Relaxed structures: TiSiO4

One point defect at a time was put into TiSiO4: O vacancy (next to 1 Si and 2 Ti); Ti vacancy. The perfect cell has 24 atoms. Its lattice was held, and the atoms relaxed.

A neutral O vacancy (next to 1 Si and 2 Ti) in TiSiO4 (Cmmm), 24-atom cell, relaxed in PBE (GPAW):
{"group": "Imm2", "cell": {"a": 6.371, "b": 11.249, "c": 6.307}, "sites": [["O", "2a", 0, 0, 0.2742], ["O", "2a", 0, 0, 0.7235], ["O", "2b", 0, 0.5, 0.32], ["O", "4d", 0, 0.247, 0.2752], ["O", "4d", 0, 0.2477, 0.7161], ["O", "8e", 0.1788, 0.3827, 0.9947], ["O", "8e", 0.1885, 0.1264, 0.0009], ["Si", "2a", 0, 0, 0.9993], ["Si", "2b", 0, 0.5, 0.0517], ["Si", "4d", 0, 0.2503, 0.9926], ["Ti", "4d", 0, 0.1155, 0.4989], ["Ti", "4d", 0, 0.3542, 0.4869]]}

A neutral Ti vacancy in TiSiO4 (Cmmm), 24-atom cell, spin-polarized, relaxed in PBE (GPAW):
{"group": "Immm", "cell": {"a": 6.307, "b": 6.371, "c": 11.249}, "sites": [["O", "4g", 0, 0.1848, 0], ["O", "4h", 0, 0.1661, 0.5], ["O", "8l", 0, 0.1855, 0.2512], ["O", "8m", 0.2113, 0.5, 0.1262], ["O", "8m", 0.2261, 0.5, 0.3711], ["Si", "4i", 0, 0, 0.1231], ["Si", "4i", 0, 0, 0.3704], ["Ti", "2d", 0, 0.5, 0], ["Ti", "4j", 0, 0.5, 0.2715]]}
